Crystal record: W3Co8Al (R3m)

This crystal was built from Nb3Co8Al (R3m) by replacing Nb by W.

Our DFT code relaxed the cell in PBE, with our DFT code's soft PAW datasets, plane waves to 420 eV, Gaussian smearing of 0.1 eV. That geometry also served for r2SCAN (our DFT code). A copy was also relaxed with the machine-learned potential PET-OMat-S.

Computing times, on virtual CPUs of a shared Intel Xeon (Granite Rapids) server
Method | k-points | One run
PBE (our DFT code) | 8×8×8 | 78 s on 16 CPUs
r2SCAN (our DFT code) | 8×8×8 | 2.5 min on 8 CPUs
PET-OMat-S | n/a | under 1 s on 1 CPU
One run is the wall time to compute the 12-atom cell from scratch, at fixed geometry with those k-points, plus any analysis of its bands, orbitals and charges, which differs between methods.

The density of states is a broadened average over interpolated bands, and can be 20% or more from the value at the Fermi level itself. The spins were started parallel, and another order may lie lower.

Property | Method and value
Formation energy (eV/atom) | PBE gives −0.020, PET-OMat-S gives −0.032
Spin moment per atom (μB) | PBE gives 0.41, r2SCAN gives 1.09
Volume per atom (Å³) | PBE gives 12.04, PET-OMat-S gives 11.93
Density of states within 0.4 eV of E_F (states/eV per atom) | PBE gives 1.40, r2SCAN gives 1.02

It has no band gap in PBE, and the states at the Fermi level are mainly Co d. Local-orbital PBEsol in the program CP2K has no result, as it didn't converge within the allowed steps.

At 0 K, PET-OMat-S finds it unstable, with imaginary vibration at the zone centre (down to 59i cm⁻¹).

Trigonal, R3m (No. 160, hexagonal axes), with a = 4.672 Å, c = 22.923 Å
Al 3a (0, 0, 0.8749)
Co 9b (0.1667, 1/3, 0.2704), 9b (0.3346, 0.1673, 0.1045), 3a (0, 0, 0.1880), 3a (0, 0, 0.6873)
W 3a (0, 0, 0.3746), 3a (0, 0, 0.0039), 3a (0, 0, 0.4968)